SnZr2NbO8 (P-4m2)

SnZr2NbO8 was derived from HfZr2TiO8 (P-4m2; itself made from HfO2 by substitution) by replacing Ti by Nb, then replacing Hf by Sn.

VASP relaxed the cell in PBEsol, with PBE PAW potentials (O, Zr_sv, Nb_sv, Sn_d), a 520 eV cutoff, Gaussian smearing of 0.1 eV. A copy was also relaxed with the machine-learned potential MACE-MPA-0.

Computing times, on virtual CPUs of a shared server
Method | k-points | One run
PBEsol (VASP) | 8×8×3 | 2.6 min on 2 CPUs
LAK (VASP) | 8×8×3 | 4 min on 6 CPUs
MACE-MPA-0 | n/a | under 1 s on 1 CPU
One run is the wall time to compute the 12-atom cell from scratch, at fixed geometry with those k-points, plus any analysis of its bands, orbitals and charges, which differs between methods.

A machine-learned potential finds that this structure, once disturbed, distorts and gains at least 50 meV per atom. The density of states is a broadened average over interpolated bands, and can be 20% or more from the value at the Fermi level itself. The orbitals' densities at the program's own Fermi level add up to more than the PBEsol density of states. Two such values in three are over 10% too low, and some by half.

Property | PBEsol | MACE-MPA-0
Formation energy (eV/atom) | −2.796 | −2.787
Volume per atom (Å³) | 11.10 | 11.71
Density of states within 0.4 eV of E_F (states/eV per atom) | 0.24 | n/a

It has no band gap in PBEsol, and the states at the Fermi level are mainly Nb d.

At 0 K, MACE-MPA-0 finds it unstable, with imaginary vibration at the zone centre (down to 66i cm⁻¹).

Tetragonal, P-4m2 (No. 115), with a = 3.571 Å, c = 10.450 Å
O 2g (0, 1/2, 0.1002), 2g (1/2, 0, 0.1597), 2g (1/2, 0, 0.4095), 2g (0, 1/2, 0.3550)
Nb 1c (1/2, 1/2, 1/2)
Zr 2e (0, 0, 0.2528)
Sn 1b (1/2, 1/2, 0)